Relaxed structures: Cd3Zn2S4Te

In Cd3Zn2S4Te, every Zn atom was replaced by Mg or Hg. Each began in the structure of Cd3Zn2S4Te, and the atoms and the lattice relaxed within its symmetry.

Cd3Zn2S4Te (R3m), relaxed in PBEsol:
{"group": "R3m", "cell": {"a": 4.086, "c": 50.138}, "sites": [["Cd", "3a", 0, 0, 0.0033], ["Cd", "3a", 0, 0, 0.2012], ["Cd", "3a", 0, 0, 0.6024], ["S", "3a", 0, 0, 0.3539], ["S", "3a", 0, 0, 0.5523], ["S", "3a", 0, 0, 0.7459], ["S", "3a", 0, 0, 0.9532], ["Te", "3a", 0, 0, 0.1456], ["Zn", "3a", 0, 0, 0.4001], ["Zn", "3a", 0, 0, 0.792]]}

Cd3Mg2S4Te (R3m), relaxed in PBEsol:
{"group": "R3m", "cell": {"a": 4.17, "c": 51.147}, "sites": [["Cd", "3a", 0, 0, 0.0012], ["Cd", "3a", 0, 0, 0.2043], ["Cd", "3a", 0, 0, 0.6029], ["Mg", "3a", 0, 0, 0.398], ["Mg", "3a", 0, 0, 0.7928], ["S", "3a", 0, 0, 0.3504], ["S", "3a", 0, 0, 0.5536], ["S", "3a", 0, 0, 0.7451], ["S", "3a", 0, 0, 0.9519], ["Te", "3a", 0, 0, 0.1498]]}

Cd3Hg2S4Te (R3m), relaxed in PBEsol:
{"group": "R3m", "cell": {"a": 4.215, "c": 51.948}, "sites": [["Cd", "3a", 0, 0, 0.206], ["Cd", "3a", 0, 0, 0.603], ["Cd", "3a", 0, 0, 0.9997], ["Hg", "3a", 0, 0, 0.3969], ["Hg", "3a", 0, 0, 0.7938], ["S", "3a", 0, 0, 0.3477], ["S", "3a", 0, 0, 0.5542], ["S", "3a", 0, 0, 0.7458], ["S", "3a", 0, 0, 0.951], ["Te", "3a", 0, 0, 0.1519]]}
